Relaxed structures: Cr3Rh

In Cr3Rh, one Cr atom in 24 was replaced by Be, Ca or Y. All runs used one cell of 32 atoms, in which the atoms and the lattice relaxed.

Be substituting for Cr in Cr3Rh (Pm-3n), 1 in 24, spin-polarized, relaxed in r2SCAN (doubtful):
{"group": "I-4m2", "cell": {"a": 9.548, "c": 9.372}, "sites": [["Be", "2d", 0, 0.5, 0.75], ["Cr", "2a", 0, 0, 0], ["Cr", "2b", 0, 0, 0.5], ["Cr", "2c", 0, 0.5, 0.25], ["Cr", "4e", 0, 0, 0.251], ["Cr", "4f", 0, 0.5, 0.0008], ["Cr", "16j", 0.1312, 0.2509, 0.6258], ["Cr", "16j", 0.1318, 0.2506, 0.1249], ["Rh", "8i", 0, 0.2455, 0.3776], ["Rh", "8i", 0, 0.2581, 0.8683]]}

Be substituting for Cr in Cr3Rh (Pm-3n), 1 in 24, spin-polarized, relaxed in PBEsol:
{"group": "I-4m2", "cell": {"a": 9.11, "c": 9.174}, "sites": [["Be", "2d", 0, 0.5, 0.75], ["Cr", "2a", 0, 0, 0], ["Cr", "2b", 0, 0, 0.5], ["Cr", "2c", 0, 0.5, 0.25], ["Cr", "4e", 0, 0, 0.2487], ["Cr", "4f", 0, 0.5, 0.0056], ["Cr", "16j", 0.1231, 0.2511, 0.1233], ["Cr", "16j", 0.1232, 0.2519, 0.6258], ["Rh", "8i", 0, 0.2469, 0.3749], ["Rh", "8i", 0, 0.2541, 0.869]]}

Ca substituting for Cr in Cr3Rh (Pm-3n), 1 in 24, spin-polarized, relaxed in r2SCAN (doubtful):
{"group": "I-4m2", "cell": {"a": 9.726, "c": 9.502}, "sites": [["Ca", "2d", 0, 0.5, 0.75], ["Cr", "2a", 0, 0, 0], ["Cr", "2b", 0, 0, 0.5], ["Cr", "2c", 0, 0.5, 0.25], ["Cr", "4e", 0, 0, 0.2488], ["Cr", "4f", 0, 0.5, 0.0181], ["Cr", "16j", 0.1324, 0.2481, 0.1256], ["Cr", "16j", 0.1331, 0.2403, 0.6237], ["Rh", "8i", 0, 0.2428, 0.8828], ["Rh", "8i", 0, 0.2555, 0.3717]]}

Ca substituting for Cr in Cr3Rh (Pm-3n), 1 in 24, spin-polarized, relaxed in PBEsol (doubtful):
{"group": "I-4m2", "cell": {"a": 9.256, "c": 9.214}, "sites": [["Ca", "2d", 0, 0.5, 0.75], ["Cr", "2a", 0, 0, 0], ["Cr", "2b", 0, 0, 0.5], ["Cr", "2c", 0, 0.5, 0.25], ["Cr", "4e", 0, 0, 0.2504], ["Cr", "4f", 0, 0.5, 0.0186], ["Cr", "16j", 0.1259, 0.2521, 0.124], ["Cr", "16j", 0.1283, 0.2421, 0.6235], ["Rh", "8i", 0, 0.2423, 0.8775], ["Rh", "8i", 0, 0.2496, 0.374]]}

Y substituting for Cr in Cr3Rh (Pm-3n), 1 in 24, spin-polarized, relaxed in r2SCAN (doubtful):
{"group": "I-4m2", "cell": {"a": 9.705, "c": 9.551}, "sites": [["Cr", "2a", 0, 0, 0], ["Cr", "2b", 0, 0, 0.5], ["Cr", "2c", 0, 0.5, 0.25], ["Cr", "4e", 0, 0, 0.2472], ["Cr", "4f", 0, 0.5, 0.0204], ["Cr", "16j", 0.1323, 0.2395, 0.6226], ["Cr", "16j", 0.1329, 0.2476, 0.1256], ["Rh", "8i", 0, 0.2449, 0.8834], ["Rh", "8i", 0, 0.2554, 0.3699], ["Y", "2d", 0, 0.5, 0.75]]}

Y substituting for Cr in Cr3Rh (Pm-3n), 1 in 24, spin-polarized, relaxed in PBEsol (doubtful):
{"group": "I-4m2", "cell": {"a": 9.266, "c": 9.234}, "sites": [["Cr", "2a", 0, 0, 0], ["Cr", "2b", 0, 0, 0.5], ["Cr", "2c", 0, 0.5, 0.25], ["Cr", "4e", 0, 0, 0.2502], ["Cr", "4f", 0, 0.5, 0.0197], ["Cr", "16j", 0.1263, 0.2511, 0.1249], ["Cr", "16j", 0.129, 0.2408, 0.6216], ["Rh", "8i", 0, 0.2418, 0.8794], ["Rh", "8i", 0, 0.2509, 0.3731], ["Y", "2d", 0, 0.5, 0.75]]}

Y substituting for Cr in Cr3Rh (Pm-3n), 1 in 24, spin-polarized, relaxed in r2SCAN+rVV10 (doubtful):
{"group": "I-4m2", "cell": {"a": 9.644, "c": 9.496}, "sites": [["Cr", "2a", 0, 0, 0], ["Cr", "2b", 0, 0, 0.5], ["Cr", "2c", 0, 0.5, 0.25], ["Cr", "4e", 0, 0, 0.2473], ["Cr", "4f", 0, 0.5, 0.0199], ["Cr", "16j", 0.1321, 0.2401, 0.6225], ["Cr", "16j", 0.1328, 0.248, 0.1256], ["Rh", "8i", 0, 0.2446, 0.8832], ["Rh", "8i", 0, 0.2548, 0.37], ["Y", "2d", 0, 0.5, 0.75]]}
